Relaxed structures: CaZn2Al2

In CaZn2Al2, one Al atom in 12 (5-fold site) was replaced by Si, Ge or Tl. All runs used one cell of 30 atoms, in which the atoms and the lattice relaxed.

CaZn2Al2 (Cmme), relaxed in r2SCAN:
{"group": "Cmme", "cell": {"a": 5.892, "b": 5.899, "c": 11.063}, "sites": [["Al", "4b", 0.25, 0, 0.5], ["Al", "4g", 0, 0.25, 0.134], ["Ca", "4g", 0, 0.25, 0.7519], ["Zn", "4a", 0.25, 0, 0], ["Zn", "4g", 0, 0.25, 0.36]]}

CaZn2Al2 (Cmme), relaxed in PBEsol:
{"group": "Cmme", "cell": {"a": 5.846, "b": 5.857, "c": 11.028}, "sites": [["Al", "4b", 0.25, 0, 0.5], ["Al", "4g", 0, 0.25, 0.1348], ["Ca", "4g", 0, 0.25, 0.7516], ["Zn", "4a", 0.25, 0, 0], ["Zn", "4g", 0, 0.25, 0.3595]]}

CaZn2Al2 (Cmme), relaxed in r2SCAN+SOC:
{"group": "Cmme", "cell": {"a": 5.892, "b": 5.9, "c": 11.059}, "sites": [["Al", "4b", 0.25, 0, 0.5], ["Al", "4g", 0, 0.25, 0.1341], ["Ca", "4g", 0, 0.25, 0.7517], ["Zn", "4a", 0.25, 0, 0], ["Zn", "4g", 0, 0.25, 0.3601]]}

Si substituting for Al (5-fold site) in CaZn2Al2 (Cmme), 1 in 12, relaxed in r2SCAN:
{"group": "Cmm2", "cell": {"a": 5.883, "b": 17.685, "c": 10.993}, "sites": [["Al", "2b", 0, 0.5, 0.133], ["Al", "4c", 0.25, 0.25, 0.5013], ["Al", "4e", 0, 0.1666, 0.1331], ["Al", "4e", 0, 0.3329, 0.8677], ["Al", "8f", 0.2499, 0.0833, 0.5011], ["Ca", "2a", 0, 0, 0.25], ["Ca", "2b", 0, 0.5, 0.7555], ["Ca", "4e", 0, 0.1652, 0.7547], ["Ca", "4e", 0, 0.3328, 0.247], ["Si", "2a", 0, 0, 0.861], ["Zn", "2a", 0, 0, 0.6421], ["Zn", "2b", 0, 0.5, 0.3599], ["Zn", "4c", 0.25, 0.25, 0.9995], ["Zn", "4e", 0, 0.1665, 0.3604], ["Zn", "4e", 0, 0.3339, 0.6414], ["Zn", "8f", 0.2426, 0.0805, 0.996]]}

Si substituting for Al (5-fold site) in CaZn2Al2 (Cmme), 1 in 12, relaxed in PBEsol:
{"group": "Cmm2", "cell": {"a": 5.841, "b": 17.561, "c": 10.951}, "sites": [["Al", "2b", 0, 0.5, 0.1334], ["Al", "4c", 0.25, 0.25, 0.5013], ["Al", "4e", 0, 0.1664, 0.1337], ["Al", "4e", 0, 0.3329, 0.867], ["Al", "8f", 0.2499, 0.0832, 0.5011], ["Ca", "2a", 0, 0, 0.2499], ["Ca", "2b", 0, 0.5, 0.7557], ["Ca", "4e", 0, 0.1651, 0.7547], ["Ca", "4e", 0, 0.3329, 0.2469], ["Si", "2a", 0, 0, 0.8608], ["Zn", "2a", 0, 0, 0.6427], ["Zn", "2b", 0, 0.5, 0.3594], ["Zn", "4c", 0.25, 0.25, 0.9998], ["Zn", "4e", 0, 0.1665, 0.3599], ["Zn", "4e", 0, 0.3338, 0.6419], ["Zn", "8f", 0.2429, 0.0806, 0.9958]]}

Si substituting for Al (5-fold site) in CaZn2Al2 (Cmme), 1 in 12, relaxed in HISS:
{"group": "Cmm2", "cell": {"a": 5.878, "b": 17.668, "c": 11.225}, "sites": [["Al", "2b", 0, 0.5, 0.1348], ["Al", "4c", 0.25, 0.25, 0.5008], ["Al", "4e", 0, 0.1663, 0.1343], ["Al", "4e", 0, 0.3317, 0.8656], ["Al", "8f", 0.25, 0.083, 0.5018], ["Ca", "2a", 0, 0, 0.2509], ["Ca", "2b", 0, 0.5, 0.7558], ["Ca", "4e", 0, 0.1651, 0.7544], ["Ca", "4e", 0, 0.3325, 0.2477], ["Si", "2a", 0, 0, 0.8607], ["Zn", "2a", 0, 0, 0.6446], ["Zn", "2b", 0, 0.5, 0.3587], ["Zn", "4c", 0.25, 0.25, 0.9996], ["Zn", "4e", 0, 0.1661, 0.3595], ["Zn", "4e", 0, 0.3338, 0.6421], ["Zn", "8f", 0.2446, 0.0806, 0.9949]]}

Si substituting for Al (5-fold site) in CaZn2Al2 (Cmme), 1 in 12, relaxed in HSE06:
{"group": "Cmm2", "cell": {"a": 5.901, "b": 17.744, "c": 11.22}, "sites": [["Al", "2b", 0, 0.5, 0.1346], ["Al", "4c", 0.25, 0.25, 0.5009], ["Al", "4e", 0, 0.1664, 0.1343], ["Al", "4e", 0, 0.332, 0.8657], ["Al", "8f", 0.25, 0.083, 0.5015], ["Ca", "2a", 0, 0, 0.2506], ["Ca", "2b", 0, 0.5, 0.7559], ["Ca", "4e", 0, 0.165, 0.7545], ["Ca", "4e", 0, 0.3326, 0.2475], ["Si", "2a", 0, 0, 0.8607], ["Zn", "2a", 0, 0, 0.644], ["Zn", "2b", 0, 0.5, 0.3587], ["Zn", "4c", 0.25, 0.25, 0.9996], ["Zn", "4e", 0, 0.1662, 0.3596], ["Zn", "4e", 0, 0.3338, 0.6419], ["Zn", "8f", 0.2447, 0.0807, 0.9953]]}

Ge substituting for Al (5-fold site) in CaZn2Al2 (Cmme), 1 in 12, relaxed in r2SCAN:
{"group": "Cmm2", "cell": {"a": 5.888, "b": 17.7, "c": 11.026}, "sites": [["Al", "2b", 0, 0.5, 0.1345], ["Al", "4c", 0.25, 0.25, 0.5011], ["Al", "4e", 0, 0.1669, 0.1335], ["Al", "4e", 0, 0.3322, 0.8665], ["Al", "8f", 0.2492, 0.4162, 0.5003], ["Ca", "2a", 0, 0, 0.25], ["Ca", "2b", 0, 0.5, 0.7549], ["Ca", "4e", 0, 0.1652, 0.7539], ["Ca", "4e", 0, 0.3329, 0.2476], ["Ge", "2a", 0, 0, 0.8608], ["Zn", "2a", 0, 0, 0.6378], ["Zn", "2b", 0, 0.5, 0.3604], ["Zn", "4c", 0.25, 0.25, 0.9994], ["Zn", "4e", 0, 0.1668, 0.3603], ["Zn", "4e", 0, 0.3337, 0.641], ["Zn", "8f", 0.2482, 0.0821, 0.9985]]}

Ge substituting for Al (5-fold site) in CaZn2Al2 (Cmme), 1 in 12, relaxed in PBEsol:
{"group": "Cmm2", "cell": {"a": 5.848, "b": 17.583, "c": 10.979}, "sites": [["Al", "2b", 0, 0.5, 0.1349], ["Al", "4c", 0.25, 0.25, 0.5011], ["Al", "4e", 0, 0.1668, 0.1341], ["Al", "4e", 0, 0.3322, 0.8659], ["Al", "8f", 0.2494, 0.4163, 0.5003], ["Ca", "2a", 0, 0, 0.2498], ["Ca", "2b", 0, 0.5, 0.755], ["Ca", "4e", 0, 0.1652, 0.7538], ["Ca", "4e", 0, 0.333, 0.2474], ["Ge", "2a", 0, 0, 0.8608], ["Zn", "2a", 0, 0, 0.6387], ["Zn", "2b", 0, 0.5, 0.3599], ["Zn", "4c", 0.25, 0.25, 0.9996], ["Zn", "4e", 0, 0.1668, 0.3598], ["Zn", "4e", 0, 0.3337, 0.6414], ["Zn", "8f", 0.2483, 0.0822, 0.9984]]}

Ge substituting for Al (5-fold site) in CaZn2Al2 (Cmme), 1 in 12, relaxed in HISS:
{"group": "Cmm2", "cell": {"a": 5.882, "b": 17.684, "c": 11.262}, "sites": [["Al", "2b", 0, 0.5, 0.1359], ["Al", "4c", 0.25, 0.25, 0.5008], ["Al", "4e", 0, 0.1667, 0.1349], ["Al", "4e", 0, 0.3312, 0.8649], ["Al", "8f", 0.249, 0.4166, 0.501], ["Ca", "2a", 0, 0, 0.251], ["Ca", "2b", 0, 0.5, 0.7551], ["Ca", "4e", 0, 0.1652, 0.7535], ["Ca", "4e", 0, 0.3327, 0.248], ["Ge", "2a", 0, 0, 0.8601], ["Zn", "2a", 0, 0, 0.6407], ["Zn", "2b", 0, 0.5, 0.3587], ["Zn", "4c", 0.25, 0.25, 0.9997], ["Zn", "4e", 0, 0.1664, 0.3595], ["Zn", "4e", 0, 0.3337, 0.642], ["Zn", "8f", 0.2487, 0.0818, 0.9971]]}

Ge substituting for Al (5-fold site) in CaZn2Al2 (Cmme), 1 in 12, relaxed in HSE06:
{"group": "Cmm2", "cell": {"a": 5.906, "b": 17.765, "c": 11.254}, "sites": [["Al", "2b", 0, 0.5, 0.1357], ["Al", "4c", 0.25, 0.25, 0.5009], ["Al", "4e", 0, 0.1668, 0.1348], ["Al", "4e", 0, 0.3315, 0.8649], ["Al", "8f", 0.249, 0.4165, 0.5007], ["Ca", "2a", 0, 0, 0.2506], ["Ca", "2b", 0, 0.5, 0.7551], ["Ca", "4e", 0, 0.1652, 0.7535], ["Ca", "4e", 0, 0.3328, 0.2478], ["Ge", "2a", 0, 0, 0.8602], ["Zn", "2a", 0, 0, 0.6398], ["Zn", "2b", 0, 0.5, 0.359], ["Zn", "4c", 0.25, 0.25, 0.9997], ["Zn", "4e", 0, 0.1665, 0.3595], ["Zn", "4e", 0, 0.3337, 0.6418], ["Zn", "8f", 0.249, 0.0821, 0.9977]]}

Tl substituting for Al (5-fold site) in CaZn2Al2 (Cmme), 1 in 12, relaxed in r2SCAN:
{"group": "Cmm2", "cell": {"a": 5.914, "b": 17.785, "c": 11.154}, "sites": [["Al", "2b", 0, 0.5, 0.1362], ["Al", "4c", 0.25, 0.25, 0.4991], ["Al", "4e", 0, 0.1682, 0.1359], ["Al", "4e", 0, 0.3309, 0.8613], ["Al", "8f", 0.2477, 0.4157, 0.498], ["Ca", "2a", 0, 0, 0.2474], ["Ca", "2b", 0, 0.5, 0.7475], ["Ca", "4e", 0, 0.1668, 0.7479], ["Ca", "4e", 0, 0.3335, 0.2516], ["Tl", "2a", 0, 0, 0.8702], ["Zn", "2a", 0, 0, 0.6294], ["Zn", "2b", 0, 0.5, 0.3604], ["Zn", "4c", 0.25, 0.25, 0.9989], ["Zn", "4e", 0, 0.1669, 0.3601], ["Zn", "4e", 0, 0.333, 0.638], ["Zn", "8f", 0.2319, 0.4095, 0.0078]]}

Tl substituting for Al (5-fold site) in CaZn2Al2 (Cmme), 1 in 12, relaxed in PBEsol:
{"group": "Cmm2", "cell": {"a": 5.87, "b": 17.662, "c": 11.111}, "sites": [["Al", "2b", 0, 0.5, 0.1364], ["Al", "4c", 0.25, 0.25, 0.4991], ["Al", "4e", 0, 0.1685, 0.1369], ["Al", "4e", 0, 0.3307, 0.8605], ["Al", "8f", 0.2482, 0.4159, 0.4979], ["Ca", "2a", 0, 0, 0.2472], ["Ca", "2b", 0, 0.5, 0.7475], ["Ca", "4e", 0, 0.1668, 0.7474], ["Ca", "4e", 0, 0.3336, 0.2517], ["Tl", "2a", 0, 0, 0.8703], ["Zn", "2a", 0, 0, 0.6312], ["Zn", "2b", 0, 0.5, 0.3597], ["Zn", "4c", 0.25, 0.25, 0.9991], ["Zn", "4e", 0, 0.1669, 0.3598], ["Zn", "4e", 0, 0.3332, 0.6381], ["Zn", "8f", 0.2326, 0.4094, 0.0077]]}

Tl substituting for Al (5-fold site) in CaZn2Al2 (Cmme), 1 in 12, relaxed in r2SCAN+SOC:
{"group": "Cmm2", "cell": {"a": 5.913, "b": 17.768, "c": 11.149}, "sites": [["Al", "2b", 0, 0.5, 0.1366], ["Al", "4c", 0.25, 0.25, 0.4993], ["Al", "4e", 0, 0.168, 0.1359], ["Al", "4e", 0, 0.3307, 0.8615], ["Al", "8f", 0.2475, 0.4157, 0.4981], ["Ca", "2a", 0, 0, 0.2479], ["Ca", "2b", 0, 0.5, 0.7483], ["Ca", "4e", 0, 0.1666, 0.7481], ["Ca", "4e", 0, 0.3334, 0.2513], ["Tl", "2a", 0, 0, 0.8687], ["Zn", "2a", 0, 0, 0.6293], ["Zn", "2b", 0, 0.5, 0.3605], ["Zn", "4c", 0.25, 0.25, 0.9992], ["Zn", "4e", 0, 0.1669, 0.3602], ["Zn", "4e", 0, 0.3331, 0.6382], ["Zn", "8f", 0.2328, 0.4101, 0.0072]]}

Tl substituting for Al (5-fold site) in CaZn2Al2 (Cmme), 1 in 12, relaxed in HISS:
{"group": "Cmm2", "cell": {"a": 5.915, "b": 17.811, "c": 11.356}, "sites": [["Al", "2b", 0, 0.5, 0.1373], ["Al", "4c", 0.25, 0.25, 0.4996], ["Al", "4e", 0, 0.1685, 0.1374], ["Al", "4e", 0, 0.3317, 0.8613], ["Al", "8f", 0.2477, 0.4155, 0.4981], ["Ca", "2a", 0, 0, 0.2476], ["Ca", "2b", 0, 0.5, 0.7463], ["Ca", "4e", 0, 0.1673, 0.7479], ["Ca", "4e", 0, 0.3338, 0.2514], ["Tl", "2a", 0, 0, 0.8668], ["Zn", "2a", 0, 0, 0.6305], ["Zn", "2b", 0, 0.5, 0.3596], ["Zn", "4c", 0.25, 0.25, 0.999], ["Zn", "4e", 0, 0.1672, 0.3594], ["Zn", "4e", 0, 0.3331, 0.6394], ["Zn", "8f", 0.236, 0.4107, 0.0072]]}

Tl substituting for Al (5-fold site) in CaZn2Al2 (Cmme), 1 in 12, relaxed in HSE06:
{"group": "Cmm2", "cell": {"a": 5.934, "b": 17.884, "c": 11.359}, "sites": [["Al", "2b", 0, 0.5, 0.1373], ["Al", "4c", 0.25, 0.25, 0.4996], ["Al", "4e", 0, 0.1685, 0.1374], ["Al", "4e", 0, 0.3318, 0.8614], ["Al", "8f", 0.2474, 0.4155, 0.4979], ["Ca", "2a", 0, 0, 0.2478], ["Ca", "2b", 0, 0.5, 0.7459], ["Ca", "4e", 0, 0.1674, 0.7478], ["Ca", "4e", 0, 0.3337, 0.2516], ["Tl", "2a", 0, 0, 0.8666], ["Zn", "2a", 0, 0, 0.6298], ["Zn", "2b", 0, 0.5, 0.3596], ["Zn", "4c", 0.25, 0.25, 0.999], ["Zn", "4e", 0, 0.1671, 0.3596], ["Zn", "4e", 0, 0.3331, 0.6393], ["Zn", "8f", 0.236, 0.4107, 0.0076]]}
